Relaxed structures: In2Ga2AlAs5

Biaxial strain was applied to In2Ga2AlAs5 in the (0001) plane. Positive strain is tensile. Indices refer to the conventional cell of the ordered crystal (R3m). The atoms and the rest of the lattice relaxed, so that the only stress is the imposed one.

In2Ga2AlAs5 (R3m), +1% biaxial strain in the (0001) plane, relaxed in PBEsol (VASP):
{"group": "R3m", "cell": {"a": 4.168, "c": 50.424}, "sites": [["Al", "3a", 0, 0, 0.2502], ["As", "3a", 0, 0, 0.2013], ["As", "3a", 0, 0, 0.4002], ["As", "3a", 0, 0, 0.5982], ["As", "3a", 0, 0, 0.8045], ["As", "3a", 0, 0, 0.9955], ["Ga", "3a", 0, 0, 0.6471], ["Ga", "3a", 0, 0, 0.853], ["In", "3a", 0, 0, 0.0477], ["In", "3a", 0, 0, 0.4522]]}

In2Ga2AlAs5 (R3m), +2% biaxial strain in the (0001) plane, relaxed in PBEsol (VASP):
{"group": "R3m", "cell": {"a": 4.21, "c": 50.168}, "sites": [["Al", "3a", 0, 0, 0.7497], ["As", "3a", 0, 0, 0.0046], ["As", "3a", 0, 0, 0.1957], ["As", "3a", 0, 0, 0.4019], ["As", "3a", 0, 0, 0.5999], ["As", "3a", 0, 0, 0.7988], ["Ga", "3a", 0, 0, 0.1469], ["Ga", "3a", 0, 0, 0.3527], ["In", "3a", 0, 0, 0.5476], ["In", "3a", 0, 0, 0.952]]}

In2Ga2AlAs5 (R3m), +3% biaxial strain in the (0001) plane, relaxed in PBEsol (VASP):
{"group": "R3m", "cell": {"a": 4.251, "c": 49.903}, "sites": [["Al", "3a", 0, 0, 0.7496], ["As", "3a", 0, 0, 0.0046], ["As", "3a", 0, 0, 0.196], ["As", "3a", 0, 0, 0.4021], ["As", "3a", 0, 0, 0.6001], ["As", "3a", 0, 0, 0.799], ["Ga", "3a", 0, 0, 0.1468], ["Ga", "3a", 0, 0, 0.3526], ["In", "3a", 0, 0, 0.5474], ["In", "3a", 0, 0, 0.9517]]}

In2Ga2AlAs5 (R3m), +3% biaxial strain in the (0001) plane, other dimensions held, relaxed in PBEsol (VASP):
{"group": "R3m", "cell": {"a": 4.251, "c": 50.701}, "sites": [["Al", "3a", 0, 0, 0.7498], ["As", "3a", 0, 0, 0.0044], ["As", "3a", 0, 0, 0.1958], ["As", "3a", 0, 0, 0.4019], ["As", "3a", 0, 0, 0.5999], ["As", "3a", 0, 0, 0.7988], ["Ga", "3a", 0, 0, 0.147], ["Ga", "3a", 0, 0, 0.3527], ["In", "3a", 0, 0, 0.5476], ["In", "3a", 0, 0, 0.9519]]}
